Relaxed structures: Sn2SSe3

One point defect at a time was put into Sn2SSe3: S-on-Se antisite (site 1 of 3); S-on-Sn antisite (next to 6 Se). The perfect cell has 24 atoms. Its lattice was held, and the atoms relaxed.

A neutral S-on-Se antisite (site 1 of 3) in Sn2SSe3 (P3m1), 24-atom cell, relaxed in PBE+D3(BJ) (VASP):
{"group": "P3m1", "cell": {"a": 7.595, "c": 11.909}, "sites": [["S", "1b", "1/3", "2/3", 0.3853], ["S", "1c", "2/3", "1/3", 0.6263], ["S", "3d", 0.1666, 0.3333, 0.627], ["Se", "1b", "1/3", "2/3", 0.8622], ["Se", "1c", "2/3", "1/3", 0.1321], ["Se", "3d", 0.1675, 0.3351, 0.1328], ["Se", "3d", 0.3322, 0.1661, 0.8629], ["Se", "3d", 0.3327, 0.1663, 0.3713], ["Sn", "1a", 0, 0, 0.506], ["Sn", "1a", 0, 0, 0.9989], ["Sn", "3d", 0.0001, 0.5001, 0.9969], ["Sn", "3d", 0.002, 0.501, 0.5055]]}

A neutral S-on-Sn antisite (next to 6 Se) in Sn2SSe3 (P3m1), 24-atom cell, relaxed in PBE+D3(BJ) (VASP):
{"group": "P3m1", "cell": {"a": 7.595, "c": 11.909}, "sites": [["S", "1a", 0, 0, 0.9969], ["S", "1c", "2/3", "1/3", 0.6305], ["S", "3d", 0.167, 0.334, 0.6284], ["Se", "1b", "1/3", "2/3", 0.371], ["Se", "1b", "1/3", "2/3", 0.8634], ["Se", "1c", "2/3", "1/3", 0.1307], ["Se", "3d", 0.1595, 0.3189, 0.1287], ["Se", "3d", 0.3182, 0.1591, 0.8658], ["Se", "3d", 0.3339, 0.167, 0.3731], ["Sn", "1a", 0, 0, 0.5071], ["Sn", "3d", 0.0001, 0.5, 0.5072], ["Sn", "3d", 0.0002, 0.5001, 0.9969]]}
